Relaxed structures: KBrF4

In KBrF4, one K atom in 4 was replaced by Na, Cs or Ba. All runs used one cell of 24 atoms, in which the atoms and the lattice relaxed.

KBrF4 (I4/mcm), relaxed in r2SCAN+D4 (our DFT code):
{"group": "I4/mcm", "cell": {"a": 6.138, "c": 11.022}, "sites": [["Br", "4d", 0, 0.5, 0], ["F", "16l", 0.1559, 0.3441, 0.3771], ["K", "4a", 0, 0, 0.25]]}

KBrF4 (started in I4/mcm), relaxed in PBEsol+D3(BJ) (SIESTA):
{"group": "Fmmm", "cell": {"a": 8.502, "b": 8.504, "c": 10.843}, "sites": [["Br", "4a", 0, 0, 0], ["Br", "4b", 0, 0, 0.5], ["F", "16m", 0, 0.1606, 0.3748], ["F", "16n", 0.1607, 0, 0.1252], ["K", "8f", 0.25, 0.25, 0.25]]}

Na substituting for K in KBrF4 (I4/mcm), 1 in 4, relaxed in r2SCAN (our DFT code) (doubtful):
{"group": "C222", "cell": {"a": 8.584, "b": 10.824, "c": 8.626}, "sites": [["Br", "4k", 0.25, 0.25, 0.2419], ["Br", "4k", 0.25, 0.25, 0.7581], ["F", "8l", 0.0907, 0.3735, 0.2459], ["F", "8l", 0.0941, 0.1229, 0.2381], ["F", "8l", 0.235, 0.1226, 0.9127], ["F", "8l", 0.2438, 0.1272, 0.5991], ["K", "2b", 0, 0.5, 0], ["K", "2c", 0, 0.5, 0.5], ["K", "2d", 0, 0, 0.5], ["Na", "2a", 0, 0, 0]]}

Na substituting for K in KBrF4 (I4/mcm), 1 in 4, relaxed in PBEsol (our DFT code):
{"group": "C222", "cell": {"a": 8.629, "b": 10.907, "c": 8.659}, "sites": [["Br", "4k", 0.25, 0.25, 0.2418], ["Br", "4k", 0.25, 0.25, 0.7564], ["F", "8l", 0.0908, 0.3723, 0.2454], ["F", "8l", 0.0952, 0.1237, 0.2386], ["F", "8l", 0.2368, 0.1241, 0.911], ["F", "8l", 0.2441, 0.1276, 0.5982], ["K", "2b", 0, 0.5, 0], ["K", "2c", 0, 0.5, 0.5], ["K", "2d", 0, 0, 0.5], ["Na", "2a", 0, 0, 0]]}

Na substituting for K in KBrF4 (I4/mcm), 1 in 4, relaxed in r2SCAN+D4 (our DFT code):
{"group": "C222", "cell": {"a": 8.541, "b": 10.783, "c": 8.586}, "sites": [["Br", "4k", 0.25, 0.25, 0.242], ["Br", "4k", 0.25, 0.25, 0.7584], ["F", "8l", 0.0899, 0.3738, 0.246], ["F", "8l", 0.0934, 0.1225, 0.238], ["F", "8l", 0.2347, 0.1221, 0.9135], ["F", "8l", 0.2439, 0.127, 0.5986], ["K", "2b", 0, 0.5, 0], ["K", "2c", 0, 0.5, 0.5], ["K", "2d", 0, 0, 0.5], ["Na", "2a", 0, 0, 0]]}

Na substituting for K in KBrF4 (I4/mcm), 1 in 4, relaxed in HSE06 (our DFT code):
{"group": "C222", "cell": {"a": 8.713, "b": 10.989, "c": 8.739}, "sites": [["Br", "4k", 0.25, 0.25, 0.2412], ["Br", "4k", 0.25, 0.25, 0.7557], ["F", "8l", 0.0944, 0.3703, 0.2446], ["F", "8l", 0.0982, 0.1261, 0.2382], ["F", "8l", 0.2365, 0.1264, 0.9071], ["F", "8l", 0.2433, 0.1298, 0.6007], ["K", "2b", 0, 0.5, 0], ["K", "2c", 0, 0.5, 0.5], ["K", "2d", 0, 0, 0.5], ["Na", "2a", 0, 0, 0]]}

Na substituting for K in KBrF4 (I4/mcm), 1 in 4, relaxed in PBEsol+D3(BJ) (SIESTA):
{"group": "C222", "cell": {"a": 8.387, "b": 10.636, "c": 8.42}, "sites": [["Br", "4k", 0.25, 0.25, 0.242], ["Br", "4k", 0.25, 0.25, 0.7573], ["F", "8l", 0.0836, 0.3743, 0.2466], ["F", "8l", 0.091, 0.1187, 0.2376], ["F", "8l", 0.2353, 0.1197, 0.9166], ["F", "8l", 0.245, 0.1249, 0.5926], ["K", "2b", 0, 0.5, 0], ["K", "2c", 0, 0.5, 0.5], ["K", "2d", 0, 0, 0.5], ["Na", "2a", 0, 0, 0]]}

Cs substituting for K in KBrF4 (I4/mcm), 1 in 4, relaxed in r2SCAN (our DFT code):
{"group": "C222", "cell": {"a": 8.929, "b": 11.259, "c": 8.976}, "sites": [["Br", "4k", 0.25, 0.25, 0.2644], ["Br", "4k", 0.25, 0.25, 0.7436], ["Cs", "2a", 0, 0, 0], ["F", "8l", 0.0944, 0.1332, 0.2688], ["F", "8l", 0.1021, 0.3734, 0.26], ["F", "8l", 0.231, 0.3679, 0.8962], ["F", "8l", 0.24, 0.3713, 0.5943], ["K", "2b", 0, 0.5, 0], ["K", "2c", 0, 0.5, 0.5], ["K", "2d", 0, 0, 0.5]]}

Cs substituting for K in KBrF4 (I4/mcm), 1 in 4, relaxed in PBEsol (our DFT code):
{"group": "C222", "cell": {"a": 8.967, "b": 11.29, "c": 9.001}, "sites": [["Br", "4k", 0.25, 0.25, 0.2641], ["Br", "4k", 0.25, 0.25, 0.7451], ["Cs", "2a", 0, 0, 0], ["F", "8l", 0.0949, 0.1332, 0.2675], ["F", "8l", 0.1026, 0.3729, 0.2602], ["F", "8l", 0.2329, 0.3682, 0.8972], ["F", "8l", 0.2405, 0.3706, 0.5959], ["K", "2b", 0, 0.5, 0], ["K", "2c", 0, 0.5, 0.5], ["K", "2d", 0, 0, 0.5]]}

Cs substituting for K in KBrF4 (I4/mcm), 1 in 4, relaxed in r2SCAN+D4 (our DFT code):
{"group": "C222", "cell": {"a": 8.877, "b": 11.227, "c": 8.926}, "sites": [["Br", "4k", 0.25, 0.25, 0.2641], ["Br", "4k", 0.25, 0.25, 0.7431], ["Cs", "2a", 0, 0, 0], ["F", "8l", 0.0932, 0.1333, 0.2688], ["F", "8l", 0.1017, 0.3739, 0.2595], ["F", "8l", 0.2308, 0.3681, 0.8965], ["F", "8l", 0.2402, 0.3717, 0.5931], ["K", "2b", 0, 0.5, 0], ["K", "2c", 0, 0.5, 0.5], ["K", "2d", 0, 0, 0.5]]}

Cs substituting for K in KBrF4 (I4/mcm), 1 in 4, relaxed in HSE06 (our DFT code):
{"group": "C222", "cell": {"a": 9.074, "b": 11.388, "c": 9.107}, "sites": [["Br", "4k", 0.25, 0.25, 0.2653], ["Br", "4k", 0.25, 0.25, 0.7465], ["Cs", "2a", 0, 0, 0], ["F", "8l", 0.099, 0.135, 0.2684], ["F", "8l", 0.1056, 0.3701, 0.262], ["F", "8l", 0.2323, 0.3662, 0.895], ["F", "8l", 0.239, 0.3679, 0.6005], ["K", "2b", 0, 0.5, 0], ["K", "2c", 0, 0.5, 0.5], ["K", "2d", 0, 0, 0.5]]}

Cs substituting for K in KBrF4 (I4/mcm), 1 in 4, relaxed in PBEsol+D3(BJ) (SIESTA):
{"group": "C222", "cell": {"a": 8.672, "b": 11.029, "c": 8.674}, "sites": [["Br", "4k", 0.25, 0.25, 0.262], ["Br", "4k", 0.25, 0.25, 0.742], ["Cs", "2a", 0, 0, 0], ["F", "8l", 0.0821, 0.1359, 0.2673], ["F", "8l", 0.1031, 0.3812, 0.2565], ["F", "8l", 0.2321, 0.3704, 0.9016], ["F", "8l", 0.2427, 0.3749, 0.5867], ["K", "2b", 0, 0.5, 0], ["K", "2c", 0, 0.5, 0.5], ["K", "2d", 0, 0, 0.5]]}

Ba substituting for K in KBrF4 (I4/mcm), 1 in 4, spin-polarized, relaxed in r2SCAN (our DFT code):
{"group": "C222", "cell": {"a": 8.825, "b": 11.225, "c": 8.74}, "sites": [["Ba", "2a", 0, 0, 0], ["Br", "4k", 0.25, 0.25, 0.2505], ["Br", "4k", 0.25, 0.25, 0.7498], ["F", "8l", 0.0766, 0.1146, 0.2469], ["F", "8l", 0.099, 0.3728, 0.2504], ["F", "8l", 0.2465, 0.3685, 0.5977], ["F", "8l", 0.248, 0.3739, 0.9072], ["K", "2b", 0, 0.5, 0], ["K", "2c", 0, 0.5, 0.5], ["K", "2d", 0, 0, 0.5]]}

Ba substituting for K in KBrF4 (I4/mcm), 1 in 4, spin-polarized, relaxed in PBEsol (our DFT code):
{"group": "C222", "cell": {"a": 8.862, "b": 11.213, "c": 8.733}, "sites": [["Ba", "2a", 0, 0, 0], ["Br", "4k", 0.25, 0.25, 0.2489], ["Br", "4k", 0.25, 0.25, 0.7509], ["F", "8l", 0.0783, 0.1144, 0.2441], ["F", "8l", 0.098, 0.3716, 0.2493], ["F", "8l", 0.2472, 0.369, 0.5983], ["F", "8l", 0.2498, 0.3738, 0.9082], ["K", "2b", 0, 0.5, 0], ["K", "2c", 0, 0.5, 0.5], ["K", "2d", 0, 0, 0.5]]}

Ba substituting for K in KBrF4 (I4/mcm), 1 in 4, spin-polarized, relaxed in r2SCAN+D4 (our DFT code):
{"group": "C222", "cell": {"a": 8.774, "b": 11.199, "c": 8.704}, "sites": [["Ba", "2a", 0, 0, 0], ["Br", "4k", 0.25, 0.25, 0.2508], ["Br", "4k", 0.25, 0.25, 0.7493], ["F", "8l", 0.0757, 0.1147, 0.2477], ["F", "8l", 0.0984, 0.3731, 0.2505], ["F", "8l", 0.2463, 0.3688, 0.5967], ["F", "8l", 0.2475, 0.374, 0.9075], ["K", "2b", 0, 0.5, 0], ["K", "2c", 0, 0.5, 0.5], ["K", "2d", 0, 0, 0.5]]}

Ba substituting for K in KBrF4 (I4/mcm), 1 in 4, spin-polarized, relaxed in HSE06 (our DFT code):
{"group": "C222", "cell": {"a": 8.946, "b": 11.321, "c": 8.801}, "sites": [["Ba", "2a", 0, 0, 0], ["Br", "4k", 0.25, 0.25, 0.2488], ["Br", "4k", 0.25, 0.25, 0.7512], ["F", "8l", 0.0817, 0.1158, 0.2436], ["F", "8l", 0.1011, 0.3692, 0.2495], ["F", "8l", 0.2474, 0.3656, 0.6012], ["F", "8l", 0.2499, 0.1275, 0.905], ["K", "2b", 0, 0.5, 0], ["K", "2c", 0, 0.5, 0.5], ["K", "2d", 0, 0, 0.5]]}

Ba substituting for K in KBrF4 (I4/mcm), 1 in 4, spin-polarized, relaxed in PBEsol+D3(BJ) (SIESTA):
{"group": "C222", "cell": {"a": 8.605, "b": 10.982, "c": 8.525}, "sites": [["Ba", "2a", 0, 0, 0], ["Br", "4k", 0.25, 0.25, 0.251], ["Br", "4k", 0.25, 0.25, 0.7474], ["F", "8l", 0.0683, 0.1174, 0.2492], ["F", "8l", 0.096, 0.3777, 0.2502], ["F", "8l", 0.2463, 0.3728, 0.5905], ["F", "8l", 0.2465, 0.3755, 0.9111], ["K", "2b", 0, 0.5, 0], ["K", "2c", 0, 0.5, 0.5], ["K", "2d", 0, 0, 0.5]]}
